Sn2Si2SSe7 (P1)

This crystal was modelled from Ge4SSe7 (C2; itself made from GeSe2 by substitution) by replacing Ge by Sn, then replacing 50% of the Sn by Si in an ordered pattern.

r2SCAN: meta-GGA DFT (our DFT code), gave the structure
G0W0@PBE: many-body GW (VASP), at the r2SCAN geometry
PBE: plane-wave DFT (our DFT code), relaxed for itself

Computing times, on virtual CPUs of a shared Intel Xeon (Granite Rapids) server
Method | k-points | One run
r2SCAN (our DFT code) | 5×5×3 | 2.8 min on 6 CPUs
r2SCAN (VASP) | 5×5×3 | not given
PBE (our DFT code) | 5×5×3 | 5.2 min on 2 CPUs
r2SCAN+D3(BJ) (VASP) | 5×5×3 | not given
HSE06 (our DFT code) | 3×3×2 | 2.9 min on 8 CPUs
G0W0@PBE (VASP) | 2×2×1 | not given
One run is the wall time to compute the 12-atom cell from scratch, at fixed geometry with those k-points, plus any analysis of its bands, orbitals and charges, which differs between methods.

The G0W0@PBE k-mesh misses a band edge, which was reached by a step of 0.19 eV along the r2SCAN bands. The formation energy's elemental references include the S8 molecule.

The crystal is triclinic (P1). Its primitive cell in extended XYZ format, in Å:
12
Lattice="2.4851 -5.0844 -3.0183 2.4903 -5.0795 3.0145 -11.4156 0.0795 -0.01" pbc="T T T"
S -3.245 -5.227 2.444
Si 2.704 -6.998 -1.871
Si -3.003 -6.892 1.135
Sn -9.146 -3.092 -1.886
Sn -3.452 -3.171 1.124
Se -1.455 -2.444 -0.304
Se -1.238 -6.356 -0.205
Se 2.913 -8.829 -0.538
Se 2.446 -5.267 -0.419
Se -4.68 -7.415 -0.314
Se -9.462 -1.198 -0.195
Se -5.317 -3.659 -0.555

At 0 K, the machine-learned potential PET-MAD-S 1.6 finds no imaginary vibration in a supercell of 48 atoms. Its r2SCAN energy of mixing from Sn4SSe7 and Si4SSe7 in the C2 structure is −15 meV/atom.

Property | Method and value
Band gap (eV) | r2SCAN gives 2.03, G0W0@PBE gives 2.74, PBE gives 1.62
Formation energy (eV/atom) | r2SCAN gives −0.479, PBE gives −0.396
Volume per atom (Å³) | r2SCAN gives 29.07, PBE gives 30.49
Harmonic-mean electron mass (m_e) | r2SCAN gives 0.857

In r2SCAN the gap is indirect; the valence edge is mainly Se p; the conduction edge is mainly Se p and Sn s.